Relaxed structures: Mg3Cd5Se2Te6

One point defect at a time was put into Mg3Cd5Se2Te6: Se vacancy (next to 4 Cd); Mg-on-Cd antisite (site 2 of 5); Cd vacancy (site 5 of 5). The perfect cell has 48 atoms. Its lattice was held, and the atoms relaxed.

A neutral Se vacancy (next to 4 Cd) in Mg3Cd5Se2Te6 (R3m), 48-atom cell, relaxed in LDA:
47
Lattice="0 -7.7049 0 -6.6727 3.8525 0 2.2242 -1.2842 -29.0004" pbc="T T T"
Te -4.547 2.625 -26.743
Te -0.088 -5.093 -26.628
Te -2.306 -1.23 -26.628
Mg -4.529 -2.544 -25.676
Mg -0.062 -2.51 -25.676
Mg -2.337 1.349 -25.682
Te -4.463 -2.563 -22.911
Te -0.012 -2.558 -22.911
Te -2.243 1.295 -22.915
Cd -2.235 -3.846 -21.885
Cd -4.459 0.006 -21.885
Cd -0.014 0.008 -21.884
Te -2.195 -3.871 -19.116
Te -4.418 -0.017 -19.116
Te 0.035 -0.02 -19.112
Cd 0.032 -5.156 -18.103
Cd -2.191 -1.302 -18.103
Cd -4.411 2.547 -18.087
Te 0.078 -5.172 -15.331
Te -2.154 -1.334 -15.331
Te -4.349 2.511 -15.312
Cd -4.381 -2.621 -14.313
Cd 0.079 -2.6 -14.313
Cd -2.115 1.221 -14.286
Te -4.335 -2.638 -11.538
Te 0.117 -2.632 -11.538
Te -2.012 1.162 -11.51
Mg -2.112 -3.954 -10.624
Mg -4.305 -0.047 -10.624
Mg 0.208 -0.12 -10.426
Te -2.171 -4.021 -7.87
Te -4.276 0.038 -7.87
Te 0.383 -0.221 -7.622
Cd 0.175 -5.219 -7.08
Cd -2.066 -1.394 -7.08
Cd -4.096 2.365 -6.214
Se -0.131 -5.21 -4.439
Se -2.227 -1.134 -4.439
Cd -2.804 1.619 -3.943
Cd -0.575 -2.873 -3.54
Cd -4.472 -1.918 -3.54
Se -2.441 1.409 -1.259
Se -4.587 -2.486 -1.024
Se -0.141 -2.49 -1.024
Mg -0.229 0.132 -0.537
Mg -2.376 -3.813 -0.382
Mg -4.558 0.112 -0.382

A neutral Mg-on-Cd antisite (site 2 of 5) in Mg3Cd5Se2Te6 (R3m), 48-atom cell, relaxed in LDA:
48
Lattice="0 -7.7049 0 -6.6727 3.8525 0 2.2242 -1.2842 -29.0004" pbc="T T T"
Te 0 -5.136 -26.585
Te -2.225 -1.284 -26.585
Te -4.449 2.568 -26.584
Mg -4.449 -2.568 -25.633
Mg -0.001 -2.568 -25.633
Mg -2.224 1.284 -25.633
Te -4.449 -2.568 -22.876
Te 0 -2.568 -22.876
Te -2.225 1.285 -22.875
Cd -2.223 -3.851 -21.877
Cd -4.449 -0.002 -21.877
Cd -0.002 0.001 -21.876
Te -2.244 -3.863 -19.111
Te -4.449 0.022 -19.111
Te 0.019 -0.011 -19.11
Cd 0 -5.136 -18.14
Cd -2.225 -1.284 -18.14
Mg -4.449 2.569 -18.127
Te 0 -5.137 -15.367
Te -2.224 -1.284 -15.367
Te -4.449 2.568 -15.376
Cd -4.448 -2.57 -14.373
Cd 0.002 -2.568 -14.373
Cd -2.226 1.285 -14.374
Te -4.448 -2.569 -11.603
Te 0.001 -2.568 -11.603
Te -2.224 1.284 -11.603
Mg -2.224 -3.853 -10.665
Mg -4.448 -0.001 -10.665
Mg 0 0 -10.666
Te -2.223 -3.853 -7.906
Te -4.448 -0.001 -7.906
Te 0 0 -7.907
Cd 0.001 -5.137 -6.913
Cd -2.224 -1.284 -6.913
Cd -4.448 2.568 -6.914
Se 0 -5.137 -4.309
Se -2.224 -1.284 -4.309
Se -4.448 2.568 -4.31
Cd -4.448 -2.569 -3.583
Cd 0 -2.568 -3.583
Cd -2.224 1.284 -3.583
Se -4.448 -2.568 -0.965
Se 0 -2.568 -0.965
Se -2.224 1.284 -0.965
Mg -2.224 -3.852 -0.347
Mg -4.448 0 -0.347
Mg 0 0 -0.346

A neutral Cd vacancy (site 5 of 5) in Mg3Cd5Se2Te6 (R3m), 48-atom cell, relaxed in LDA:
47
Lattice="0 -7.7049 0 -6.6727 3.8525 0 2.2242 -1.2842 -29.0004" pbc="T T T"
Te -0.001 -5.147 -26.693
Te -2.216 -1.279 -26.693
Te -4.458 2.574 -26.694
Mg -4.444 -2.565 -25.766
Mg 0 -2.573 -25.766
Mg -2.23 1.287 -25.767
Te -4.446 -2.567 -22.955
Te 0 -2.571 -22.955
Te -2.227 1.286 -22.955
Cd -2.224 -3.853 -21.936
Cd -4.448 0 -21.936
Cd 0 0 -21.946
Te -2.224 -3.853 -19.151
Te -4.448 0 -19.151
Te 0 0 -19.158
Cd 0 -5.138 -18.129
Cd -2.223 -1.284 -18.129
Cd -4.45 2.569 -18.129
Te 0 -5.137 -15.356
Te -2.224 -1.284 -15.356
Te -4.449 2.568 -15.356
Cd -4.448 -2.568 -14.322
Cd 0 -2.569 -14.322
Cd -2.224 1.284 -14.322
Te -4.447 -2.569 -11.553
Te 0.001 -2.569 -11.553
Te -2.224 1.284 -11.554
Mg -2.223 -3.853 -10.564
Mg -4.448 -0.001 -10.564
Mg 0.001 -0.001 -10.565
Te -2.223 -3.86 -7.802
Te -4.441 0.003 -7.802
Te -0.007 0.004 -7.802
Cd 0.003 -5.136 -6.694
Cd -2.224 -1.287 -6.694
Cd -4.45 2.569 -6.695
Se -0.004 -5.141 -4.154
Se -2.223 -1.279 -4.154
Se -4.446 2.567 -4.155
Cd -4.446 -2.568 -3.631
Cd 0.001 -2.57 -3.631
Se -2.226 1.285 -1.134
Se -4.45 -2.567 -0.965
Se -0.001 -2.568 -0.965
Mg -2.226 -3.899 -0.534
Mg -4.409 0.025 -0.534
Mg -0.043 0.025 -0.535
